Relaxed structures: ZrSe2

In ZrSe2, a fraction x of the Zr atoms was replaced by Hf. Every composition used one cell of 12 atoms with 4 of these sites, and the atoms and the lattice relaxed.

ZrSe2 (R-3m), relaxed in HSE06+D3(BJ) (VASP):
{"group": "R-3m", "cell": {"a": 3.728, "c": 18.314}, "sites": [["Se", "6c", 0, 0, 0.2475], ["Zr", "3a", 0, 0, 0]]}

HfZr3Se8 (R-3m), relaxed in r2SCAN+D3(BJ) (VASP):
{"group": "R-3m", "cell": {"a": 7.558, "c": 18.989}, "sites": [["Hf", "3a", 0, 0, 0], ["Se", "6c", 0, 0, 0.2508], ["Se", "18h", 0.0031, 0.5016, 0.7488], ["Zr", "9e", 0, 0.5, 0]]}

HfZr3Se8 (R-3m), relaxed in rev-vdW-DF2 (VASP):
{"group": "R-3m", "cell": {"a": 7.529, "c": 19.0}, "sites": [["Hf", "3a", 0, 0, 0], ["Se", "6c", 0, 0, 0.2495], ["Se", "18h", 0.0026, 0.5013, 0.7501], ["Zr", "9e", 0, 0.5, 0]]}

HfZr3Se8 (R-3m), relaxed in HSE06+D3(BJ) (VASP):
{"group": "R-3m", "cell": {"a": 7.439, "c": 18.322}, "sites": [["Hf", "3a", 0, 0, 0], ["Se", "6c", 0, 0, 0.2474], ["Se", "18h", 0.0025, 0.5013, 0.7522], ["Zr", "9e", 0, 0.5, 0]]}

HfZrSe4 (P2/m), relaxed in r2SCAN+D3(BJ) (VASP) (doubtful):
{"group": "P2/m", "cell": {"a": 6.528, "b": 3.768, "c": 6.696, "beta": 108.94}, "sites": [["Hf", "1a", 0, 0, 0], ["Se", "2m", 0.2481, 0, 0.7534], ["Se", "2n", 0.2453, 0.5, 0.2455], ["Zr", "1e", 0.5, 0.5, 0]]}

HfZrSe4 (P2/m), relaxed in rev-vdW-DF2 (VASP):
{"group": "P2/m", "cell": {"a": 6.506, "b": 3.756, "c": 6.695, "beta": 108.87}, "sites": [["Hf", "1a", 0, 0, 0], ["Se", "2m", 0.2473, 0, 0.7494], ["Se", "2n", 0.2472, 0.5, 0.2497], ["Zr", "1e", 0.5, 0.5, 0]]}

HfZrSe4 (P2/m), relaxed in HSE06+D3(BJ) (VASP):
{"group": "P2/m", "cell": {"a": 6.428, "b": 3.711, "c": 6.475, "beta": 109.32}, "sites": [["Hf", "1a", 0, 0, 0], ["Se", "2m", 0.2451, 0, 0.743], ["Se", "2n", 0.2494, 0.5, 0.256], ["Zr", "1e", 0.5, 0.5, 0]]}

Hf3ZrSe8 (R-3m), relaxed in HSE06+D3(BJ) (VASP):
{"group": "R-3m", "cell": {"a": 7.405, "c": 18.337}, "sites": [["Hf", "9e", 0, 0.5, 0], ["Se", "6c", 0, 0, 0.2483], ["Se", "18h", 0.0025, 0.5013, 0.2479], ["Zr", "3a", 0, 0, 0]]}

HfSe2 (R-3m), relaxed in HSE06+D3(BJ) (VASP):
{"group": "R-3m", "cell": {"a": 3.694, "c": 18.344}, "sites": [["Hf", "3a", 0, 0, 0], ["Se", "6c", 0, 0, 0.2482]]}
